Relaxed structures: Hf3Te2

In Hf3Te2, one Te atom in 10 was replaced by Se or I. All runs used one cell of 25 atoms, in which the atoms and the lattice relaxed.

Hf3Te2 (I4/mmm), relaxed in BEEF-vdW (VASP):
{"group": "I4/mmm", "cell": {"a": 3.707, "c": 18.729}, "sites": [["Hf", "2a", 0, 0, 0], ["Hf", "4e", 0, 0, 0.4093], ["Te", "4e", 0, 0, 0.1632]]}

Hf3Te2 (I4/mmm), relaxed in HSE06+D3(BJ) (our DFT code):
{"group": "I4/mmm", "cell": {"a": 3.635, "c": 17.266}, "sites": [["Hf", "2a", 0, 0, 0], ["Hf", "4e", 0, 0, 0.3994], ["Te", "4e", 0, 0, 0.1742]]}

Se substituting for Te in Hf3Te2 (I4/mmm), 1 in 10, relaxed in r2SCAN+D3(BJ) (our DFT code):
{"group": "I4", "cell": {"a": 8.196, "c": 18.139}, "sites": [["Hf", "2a", 0, 0, 0.0048], ["Hf", "2a", 0, 0, 0.193], ["Hf", "2a", 0, 0, 0.6018], ["Hf", "8c", 0.0989, 0.6986, 0.0993], ["Hf", "8c", 0.0991, 0.7049, 0.5042], ["Hf", "8c", 0.0996, 0.7001, 0.694], ["Se", "2a", 0, 0, 0.448], ["Te", "2a", 0, 0, 0.7673], ["Te", "8c", 0.0993, 0.6987, 0.9324], ["Te", "8c", 0.0996, 0.701, 0.2664]]}

Se substituting for Te in Hf3Te2 (I4/mmm), 1 in 10, relaxed in rVV10 (our DFT code):
{"group": "I4", "cell": {"a": 8.291, "c": 18.439}, "sites": [["Hf", "2a", 0, 0, 0.0067], ["Hf", "2a", 0, 0, 0.1912], ["Hf", "2a", 0, 0, 0.6019], ["Hf", "8c", 0.0991, 0.6984, 0.0993], ["Hf", "8c", 0.0992, 0.7045, 0.506], ["Hf", "8c", 0.0997, 0.7, 0.6923], ["Se", "2a", 0, 0, 0.4476], ["Te", "2a", 0, 0, 0.7675], ["Te", "8c", 0.0997, 0.7011, 0.2667], ["Te", "8c", 0.0997, 0.6988, 0.9321]]}

Se substituting for Te in Hf3Te2 (I4/mmm), 1 in 10, relaxed in BEEF-vdW (VASP):
{"group": "I4", "cell": {"a": 8.254, "c": 18.726}, "sites": [["Hf", "2a", 0, 0, 0.0082], ["Hf", "2a", 0, 0, 0.1897], ["Hf", "2a", 0, 0, 0.602], ["Hf", "8c", 0.0989, 0.6985, 0.0992], ["Hf", "8c", 0.0991, 0.7046, 0.5078], ["Hf", "8c", 0.0999, 0.7001, 0.6906], ["Se", "2a", 0, 0, 0.4514], ["Te", "2a", 0, 0, 0.7642], ["Te", "8c", 0.0996, 0.6987, 0.9354], ["Te", "8c", 0.0997, 0.7007, 0.2631]]}

Se substituting for Te in Hf3Te2 (I4/mmm), 1 in 10, relaxed in HSE06+D3(BJ) (our DFT code):
{"group": "I4", "cell": {"a": 8.1, "c": 17.188}, "sites": [["Hf", "2a", 0, 0, 0.1989], ["Hf", "2a", 0, 0, 0.6011], ["Hf", "2a", 0, 0, 0.9985], ["Hf", "8c", 0.099, 0.6997, 0.7008], ["Hf", "8c", 0.099, 0.7055, 0.4971], ["Hf", "8c", 0.0994, 0.6987, 0.0994], ["Se", "2a", 0, 0, 0.4384], ["Te", "2a", 0, 0, 0.7751], ["Te", "8c", 0.0982, 0.6992, 0.9245], ["Te", "8c", 0.0996, 0.7025, 0.2753]]}

I substituting for Te in Hf3Te2 (I4/mmm), 1 in 10, relaxed in r2SCAN+D3(BJ) (our DFT code):
{"group": "I4", "cell": {"a": 8.23, "c": 18.269}, "sites": [["Hf", "2a", 0, 0, 0.0074], ["Hf", "2a", 0, 0, 0.193], ["Hf", "2a", 0, 0, 0.5998], ["Hf", "8c", 0.0999, 0.7004, 0.6929], ["Hf", "8c", 0.1, 0.6972, 0.508], ["Hf", "8c", 0.1007, 0.7008, 0.1002], ["I", "2a", 0, 0, 0.4315], ["Te", "2a", 0, 0, 0.7652], ["Te", "8c", 0.0998, 0.6999, 0.2653], ["Te", "8c", 0.1019, 0.7003, 0.9345]]}

I substituting for Te in Hf3Te2 (I4/mmm), 1 in 10, relaxed in rVV10 (our DFT code):
{"group": "I4", "cell": {"a": 8.324, "c": 18.562}, "sites": [["Hf", "2a", 0, 0, 0.3998], ["Hf", "2a", 0, 0, 0.8088], ["Hf", "2a", 0, 0, 0.9917], ["Hf", "8c", 0.0999, 0.7004, 0.4914], ["Hf", "8c", 0.1, 0.6972, 0.3096], ["Hf", "8c", 0.1005, 0.7011, 0.9002], ["I", "2a", 0, 0, 0.2303], ["Te", "2a", 0, 0, 0.5658], ["Te", "8c", 0.0998, 0.6998, 0.0658], ["Te", "8c", 0.1019, 0.7003, 0.734]]}

I substituting for Te in Hf3Te2 (I4/mmm), 1 in 10, relaxed in BEEF-vdW (VASP):
{"group": "I4", "cell": {"a": 8.288, "c": 18.812}, "sites": [["Hf", "2a", 0, 0, 0.0102], ["Hf", "2a", 0, 0, 0.1903], ["Hf", "2a", 0, 0, 0.5998], ["Hf", "8c", 0.0999, 0.7004, 0.6899], ["Hf", "8c", 0.1, 0.6973, 0.5111], ["Hf", "8c", 0.1005, 0.7012, 0.1002], ["I", "2a", 0, 0, 0.4335], ["Te", "2a", 0, 0, 0.7625], ["Te", "8c", 0.0999, 0.6998, 0.2626], ["Te", "8c", 0.1018, 0.7003, 0.9372]]}

I substituting for Te in Hf3Te2 (I4/mmm), 1 in 10, relaxed in HSE06+D3(BJ) (our DFT code):
{"group": "I4", "cell": {"a": 8.126, "c": 17.341}, "sites": [["Hf", "2a", 0, 0, 0.0009], ["Hf", "2a", 0, 0, 0.1988], ["Hf", "2a", 0, 0, 0.6001], ["Hf", "8c", 0.0999, 0.7004, 0.6995], ["Hf", "8c", 0.1002, 0.6998, 0.1001], ["Hf", "8c", 0.1002, 0.6978, 0.5013], ["I", "2a", 0, 0, 0.4245], ["Te", "2a", 0, 0, 0.7737], ["Te", "8c", 0.0998, 0.7, 0.2734], ["Te", "8c", 0.1013, 0.7002, 0.9262]]}
